Relaxed structures from a DFT study of B on Si's site in HfSiO4 (I41/amd)

They can include metastable forms and reference structures, such as a clean host or a free molecule. Learned potentials proposed many of the starting structures, and made any amorphous part.

A periodic cell (BHf16O64Si15, net moment 1 μB), relaxed in DD-RSH-CAM:
96
Lattice="6.5812 -6.5812 5.9708 6.5812 6.5812 5.9708 -6.5812 -6.5812 5.9708" pbc="T T T"
O -1.208 -1.659 2.663
O 1.208 -1.632 2.657
Si 0.002 -1.639 3.731
Hf 3.392 1.644 3.723
O 3.283 -2.844 4.148
O 3.29 -0.434 4.151
O -0.001 -2.836 4.816
O 0.03 -0.417 4.783
Hf -0.007 -4.937 5.22
Si 3.289 -1.643 5.228
O -2.085 -4.937 5.649
O 2.072 -4.937 5.641
O 4.469 -4.937 5.631
O 2.081 1.644 5.567
O 4.495 1.644 5.632
O -4.495 -4.937 5.664
O 2.082 -1.644 6.3
O 4.491 -1.648 6.306
Si -3.287 -4.937 6.727
Si 3.278 -4.937 6.714
Hf 6.575 -1.7 6.747
Hf 0.005 -1.639 6.734
Si 3.264 1.644 6.688
Hf 6.575 4.989 6.748
O 0.012 -6.145 7.143
O 0.012 -3.728 7.143
O 6.588 0.433 7.139
O 6.588 2.855 7.139
O 6.507 -6.071 7.219
O 6.507 -3.803 7.22
O -3.259 -6.139 7.81
O 3.28 -6.145 7.786
O -3.259 -3.735 7.811
O 3.28 -3.729 7.786
O 3.264 0.442 7.769
O 3.264 2.847 7.769
B 6.42 -4.936 8.117
Hf -3.282 -8.236 8.21
Hf 3.288 -8.233 8.212
Si 0.042 -4.937 8.211
Hf 3.288 -1.641 8.211
Si 6.577 1.645 8.209
O -1.201 -8.238 8.646
O 1.204 -8.245 8.643
O 7.79 -1.66 8.628
O -1.201 -1.636 8.646
O 1.204 -1.629 8.643
O 5.374 -1.633 8.634
O 7.717 -4.936 9.059
O 5.431 -4.936 9.197
O -1.168 -4.937 9.294
O 1.239 -4.936 9.286
O 5.367 1.645 9.283
O 7.781 1.645 9.289
Si 0.003 -8.239 9.729
Hf 3.353 -4.937 9.665
Si 6.583 -1.653 9.702
Si 0.003 -1.635 9.728
Hf 3.27 1.645 9.697
Hf 9.881 1.645 9.702
O 3.293 -9.436 10.12
O 3.302 -7.024 10.119
O 9.871 -2.858 10.121
O 3.302 -2.849 10.119
O 3.292 -0.438 10.12
O 9.864 -0.448 10.118
O 0 -9.441 10.818
O 0.006 -7.027 10.79
O 6.612 -2.875 10.754
O 0.006 -2.846 10.79
O 6.58 -0.457 10.786
O 0 -0.432 10.818
Si 3.294 -8.229 11.196
Hf 0.04 -4.937 11.216
Hf 6.542 -4.937 11.169
Si 3.294 -1.644 11.196
Si 9.871 -1.649 11.198
Hf -0.011 -11.518 11.29
O 2.101 -4.937 11.614
O 4.507 -4.937 11.596
O 2.093 -8.247 12.279
O 4.505 -8.221 12.269
O 4.504 -1.652 12.269
O 2.093 -1.626 12.279
O 8.663 -1.648 12.271
O 11.072 -1.644 12.277
Si 3.299 -4.937 12.683
Hf 6.586 -1.653 12.705
O 6.575 -6.137 13.1
O 6.575 -3.736 13.1
O 3.301 -6.142 13.756
O 3.301 -3.732 13.755
Hf 3.3 -8.219 14.18
Si 6.577 -4.937 14.191
O 5.369 -4.937 15.26
O 7.785 -4.937 15.26

A periodic cell (BHf16O64Si15, charge +3), relaxed in DD-RSH-CAM:
96
Lattice="6.5812 -6.5812 5.9708 6.5812 6.5812 5.9708 -6.5812 -6.5812 5.9708" pbc="T T T"
O -1.208 -1.615 2.657
O 1.194 -1.614 2.657
Si -0.007 -1.611 3.74
Hf 3.431 1.645 3.737
O 3.279 -2.846 4.141
O 3.287 -0.428 4.158
O -0.007 -2.827 4.808
O -0.009 -0.402 4.821
Hf -0.007 -4.935 5.222
Si 3.283 -1.644 5.225
O -4.505 -4.936 5.638
O 4.492 -4.936 5.638
O 2.086 1.645 5.565
O 4.493 1.645 5.645
O -2.097 -4.936 5.666
O 2.083 -4.937 5.667
O 2.078 -1.654 6.302
O 4.488 -1.654 6.302
Si -3.315 -4.936 6.728
Si 3.301 -4.936 6.728
Hf -0.008 -1.663 6.729
Hf 6.575 -1.642 6.717
Si 3.263 1.646 6.699
Hf 6.575 4.931 6.714
O -0.006 -6.138 7.135
O 6.572 -6.077 7.072
O 6.574 -3.795 7.072
O -0.006 -3.734 7.134
O 6.575 0.439 7.152
O 6.575 2.851 7.152
O -3.336 -6.12 7.834
O 3.323 -6.121 7.833
B 6.57 -4.935 7.824
O -3.337 -3.751 7.833
O 3.323 -3.751 7.833
O 3.261 0.441 7.772
O 3.262 2.85 7.772
Hf -3.295 -8.229 8.208
Hf 3.281 -8.232 8.209
Si -0.006 -4.935 8.197
Hf 3.281 -1.641 8.211
Si 6.574 1.645 8.229
O -1.212 -8.206 8.63
O 1.198 -8.206 8.63
O -1.212 -1.666 8.63
O 1.198 -1.666 8.63
O 5.373 -1.677 8.628
O 7.777 -1.676 8.629
O 5.847 -4.935 9.126
O 7.284 -4.938 9.132
O -1.193 -4.936 9.295
O 1.181 -4.936 9.295
O 5.368 1.646 9.3
O 7.781 1.645 9.301
Si -0.007 -8.206 9.708
Hf 3.138 -4.935 9.708
Si -0.007 -1.666 9.708
Si 6.574 -1.68 9.71
Hf 3.29 1.645 9.702
Hf 9.859 1.645 9.702
O 3.288 -9.427 10.112
O 3.28 -7.009 10.129
O 3.281 -2.863 10.131
O 9.868 -2.864 10.13
O 3.29 -0.445 10.112
O 9.86 -0.445 10.113
O -0.007 -9.418 10.773
O -0.006 -7.004 10.79
O -0.006 -2.867 10.791
O 6.574 -2.888 10.792
O -0.007 -0.453 10.772
O 6.574 -0.463 10.778
Hf -0.005 -11.516 11.145
Si 3.285 -8.226 11.196
Hf -0.007 -4.936 11.244
Si 3.285 -1.646 11.197
Si 9.864 -1.647 11.196
Hf 6.575 -4.936 11.347
O 4.481 -4.936 11.538
O 2.074 -4.936 11.616
O 2.079 -8.235 12.273
O 4.49 -8.235 12.273
O 2.079 -1.635 12.272
O 4.49 -1.636 12.273
O 8.659 -1.635 12.272
O 11.07 -1.636 12.272
Si 3.303 -4.935 12.671
Hf 6.573 -1.627 12.698
O 6.574 -6.132 13.127
O 6.574 -3.738 13.127
O 3.306 -6.14 13.744
O 3.305 -3.73 13.744
Hf 3.287 -8.223 14.18
Si 6.575 -4.936 14.212
O 5.362 -4.935 15.262
O 7.787 -4.935 15.263

A periodic cell (BHf16O64Si15, charge +2, net moment 1 μB), relaxed in DD-RSH-CAM:
96
Lattice="6.5812 -6.5812 5.9708 6.5812 6.5812 5.9708 -6.5812 -6.5812 5.9708" pbc="T T T"
O -1.194 -1.615 2.672
O 1.205 -1.617 2.673
Hf 3.254 1.638 3.703
Si 0.005 -1.648 3.755
O 3.307 -0.431 4.147
O 3.366 -2.839 4.159
O 0.003 -2.856 4.817
O 0.003 -0.463 4.835
Si 3.33 -1.626 5.232
Hf 0.004 -4.929 5.257
O -4.554 -4.928 5.638
O -2.121 -4.927 5.638
O 2.128 -4.929 5.64
O 4.559 -4.937 5.635
O 2.094 1.652 5.616
O 4.513 1.667 5.635
O 2.12 -1.652 6.303
O 4.549 -1.59 6.313
Si -3.332 -4.934 6.71
Si 3.341 -4.935 6.71
Hf 0.002 -1.647 6.691
Si 3.3 1.658 6.701
Hf 6.587 4.977 6.78
Hf 6.583 -1.26 6.914
O 0 -6.142 7.123
O 0.004 -3.732 7.129
O 6.586 -5.946 7.234
O 6.585 0.649 7.158
O 6.587 2.982 7.161
O -3.3 -6.141 7.781
O 3.311 -6.14 7.783
O -3.35 -3.727 7.787
O 3.359 -3.726 7.785
O 3.325 0.449 7.781
O 3.281 2.859 7.79
Hf -3.302 -8.213 8.203
Hf 3.315 -8.212 8.198
Si 0.003 -4.938 8.199
Hf 3.269 -1.64 8.21
Si 6.587 1.829 8.268
B 6.586 -5.366 8.494
O -1.209 -8.151 8.615
O 1.224 -8.127 8.598
O -1.199 -1.661 8.613
O 1.206 -1.659 8.614
O 5.4 -1.629 8.633
O 7.771 -1.623 8.634
O 5.464 -5.069 9.234
O 7.708 -5.069 9.234
O -1.201 -4.955 9.279
O 1.208 -4.957 9.278
O 5.379 1.719 9.31
O 7.794 1.718 9.311
Si 0.013 -7.983 9.586
Hf 3.335 -4.944 9.674
Si 0.004 -1.723 9.668
Si 6.586 -1.66 9.738
Hf 3.299 1.652 9.693
Hf 9.874 1.654 9.696
O 3.219 -9.42 10.124
O 3.28 -7.013 10.12
O 3.298 -2.847 10.106
O 9.874 -2.846 10.104
O 3.284 -0.438 10.113
O 9.893 -0.437 10.11
O 0.083 -9.565 10.427
O 0 -7.041 10.845
O 0.005 -2.884 10.76
O 6.587 -2.87 10.777
O 0.001 -0.552 10.801
O 6.584 -0.442 10.781
Hf 0.008 -11.8 11.105
Si 3.252 -8.211 11.201
Hf 6.586 -4.961 11.17
Hf 0.004 -4.851 11.165
Si 3.287 -1.645 11.19
Si 9.887 -1.644 11.188
O 2.077 -4.916 11.607
O 4.496 -4.924 11.586
O -0.03 -9.654 11.694
O 2.028 -8.183 12.278
O 4.462 -8.237 12.274
O 4.495 -1.652 12.263
O 2.075 -1.625 12.269
O 8.679 -1.65 12.257
O 11.098 -1.627 12.269
Hf 6.588 -1.651 12.645
Si 3.291 -4.923 12.673
O 6.576 -6.152 13.067
O 6.594 -3.719 13.135
O 3.272 -6.132 13.752
O 3.307 -3.722 13.763
Si 6.589 -4.967 14.149
Hf 3.318 -8.222 14.18
O 7.788 -5.055 15.235
O 5.394 -5.018 15.245

A periodic cell (BHf16O64Si15, charge +3), relaxed in HSE06:
96
Lattice="6.5812 -6.5812 5.9708 6.5812 6.5812 5.9708 -6.5812 -6.5812 5.9708" pbc="T T T"
O -1.213 -1.605 2.659
O 1.199 -1.605 2.659
Si -0.007 -1.617 3.749
Hf 3.442 1.65 3.736
O 3.286 -2.845 4.138
O 3.282 -0.412 4.158
O -0.007 -2.835 4.817
O -0.008 -0.382 4.817
Hf -0.007 -4.947 5.226
Si 3.287 -1.639 5.227
O -4.521 -4.934 5.624
O 4.508 -4.935 5.624
O 2.078 1.647 5.562
O 4.507 1.65 5.649
O -2.094 -4.935 5.676
O 2.08 -4.934 5.676
O 2.072 -1.65 6.306
O 4.503 -1.648 6.306
Si -3.332 -4.933 6.725
Si 3.318 -4.933 6.725
Hf -0.007 -1.675 6.692
Hf 6.574 -1.625 6.733
Si 3.267 1.652 6.702
Hf 6.574 4.892 6.785
O 6.576 -6.099 7.011
O -0.006 -6.147 7.13
O 6.575 -3.772 7.077
O -0.006 -3.722 7.135
O 6.575 0.429 7.16
O 6.575 2.851 7.172
B 6.569 -4.956 7.677
O -3.375 -6.122 7.843
O 3.36 -6.122 7.843
O -3.373 -3.744 7.843
O 3.36 -3.744 7.843
O 3.254 0.441 7.777
O 3.273 2.868 7.772
Hf -3.29 -8.228 8.221
Hf 3.276 -8.228 8.22
Si -0.006 -4.939 8.19
Hf 3.313 -1.63 8.206
Si 6.575 1.634 8.246
O -1.22 -8.185 8.623
O 1.206 -8.185 8.624
O -1.234 -1.71 8.633
O 1.22 -1.71 8.633
O 5.371 -1.687 8.631
O 7.777 -1.688 8.631
O 5.898 -4.976 9.125
O 7.228 -4.974 9.14
O -1.192 -4.927 9.297
O 1.179 -4.927 9.297
O 5.363 1.635 9.316
O 7.786 1.636 9.316
Si -0.007 -1.797 9.65
Si -0.007 -8.176 9.696
Hf 3.127 -4.931 9.707
Si 6.574 -1.687 9.72
Hf 3.305 1.651 9.708
Hf 9.844 1.651 9.709
O 3.282 -9.426 10.109
O 3.286 -6.993 10.129
O 3.291 -2.872 10.13
O 9.858 -2.872 10.13
O 3.289 -0.435 10.1
O 9.86 -0.435 10.1
O -0.007 -0.448 10.672
O -0.007 -9.392 10.77
O -0.007 -6.984 10.792
O -0.007 -2.885 10.818
O 6.573 -2.927 10.784
O 6.574 -0.473 10.799
Hf -0.006 -11.404 11.119
Si 3.281 -8.22 11.198
Si 3.281 -1.639 11.189
Si 9.868 -1.639 11.189
Hf -0.007 -4.959 11.261
Hf 6.574 -4.938 11.425
O 4.489 -4.935 11.534
O 2.061 -4.931 11.62
O 2.031 -1.597 12.234
O 11.118 -1.597 12.234
O 2.065 -8.229 12.277
O 4.495 -8.231 12.278
O 4.479 -1.636 12.286
O 8.67 -1.636 12.285
Si 3.301 -4.93 12.673
Hf 6.574 -1.622 12.698
O 6.575 -6.163 13.16
O 6.575 -3.734 13.157
O 3.313 -6.14 13.749
O 3.295 -3.713 13.743
Hf 3.254 -8.212 14.177
Si 6.575 -4.948 14.232
O 5.357 -4.937 15.278
O 7.792 -4.937 15.279

A periodic cell (BHf16O64Si15, net moment 1 μB), relaxed in HSE06:
96
Lattice="6.5812 -6.5812 5.9708 6.5812 6.5812 5.9708 -6.5812 -6.5812 5.9708" pbc="T T T"
O -1.211 -1.679 2.64
O 1.212 -1.679 2.64
Si 0 -1.648 3.722
Hf 3.239 1.649 3.7
O 3.272 -0.439 4.139
O 3.297 -2.866 4.15
O 0 -2.855 4.806
O 0 -0.432 4.785
Hf 0 -4.932 5.231
Si 3.29 -1.647 5.224
O -2.09 -4.936 5.633
O 2.09 -4.936 5.634
O 2.069 1.645 5.6
O 4.498 1.64 5.629
O -4.523 -4.966 5.662
O 4.523 -4.966 5.663
O 4.503 -1.656 6.303
O 2.076 -1.646 6.3
Si -3.295 -4.938 6.718
Si 3.295 -4.938 6.719
Hf 0.001 -1.628 6.723
Si 3.279 1.643 6.693
Hf 6.582 4.855 6.728
Hf 6.581 -1.711 6.755
O 0 -6.143 7.134
O 0 -3.717 7.138
O 6.582 0.397 7.132
O 6.582 2.82 7.122
O 6.582 -3.793 7.228
O 6.582 -6.102 7.321
O -3.303 -6.151 7.794
O 3.304 -6.152 7.794
O -3.274 -3.721 7.787
O 3.274 -3.72 7.787
O 3.273 0.435 7.779
O 3.279 2.855 7.776
Hf -3.282 -8.232 8.212
Hf 3.282 -8.232 8.21
Si 0 -4.932 8.216
Hf 3.286 -1.643 8.207
Si 6.582 1.605 8.207
B 6.582 -4.748 8.316
O -1.212 -8.242 8.636
O 1.212 -8.242 8.637
O -1.211 -1.624 8.646
O 1.212 -1.624 8.646
O 5.366 -1.641 8.634
O 7.797 -1.641 8.634
O 5.444 -4.859 9.197
O 7.72 -4.859 9.197
O -1.222 -4.942 9.285
O 1.222 -4.942 9.285
O 5.366 1.64 9.279
O 7.797 1.64 9.278
Si 0 -8.238 9.713
Hf 3.344 -4.933 9.67
Si 0 -1.624 9.726
Si 6.582 -1.634 9.708
Hf 3.284 1.639 9.689
Hf 9.88 1.639 9.69
O 3.285 -9.447 10.121
O 3.31 -7.021 10.11
O 3.293 -2.855 10.115
O 9.87 -2.855 10.115
O 3.29 -0.431 10.116
O 9.873 -0.431 10.116
O 0 -9.453 10.802
O 0 -7.033 10.785
O 0 -2.858 10.787
O 6.581 -2.833 10.795
O 0 -0.43 10.842
O 6.581 -0.419 10.779
Hf 6.582 -4.93 11.108
Hf 0 -11.491 11.232
Si 3.292 -8.228 11.195
Hf 0 -4.974 11.175
Si 3.289 -1.643 11.193
Si 9.874 -1.643 11.193
O 2.084 -4.941 11.599
O 4.513 -4.936 11.57
O 2.079 -8.237 12.274
O 4.507 -8.227 12.272
O 2.073 -1.639 12.271
O 4.498 -1.637 12.275
O 8.665 -1.637 12.275
O 11.091 -1.639 12.27
Si 3.303 -4.939 12.663
Hf 6.582 -1.651 12.692
O 6.582 -6.149 13.099
O 6.582 -3.719 13.1
O 3.308 -6.146 13.75
O 3.303 -3.727 13.746
Hf 3.296 -8.224 14.178
Si 6.582 -4.934 14.172
O 5.374 -4.932 15.264
O 7.789 -4.932 15.265
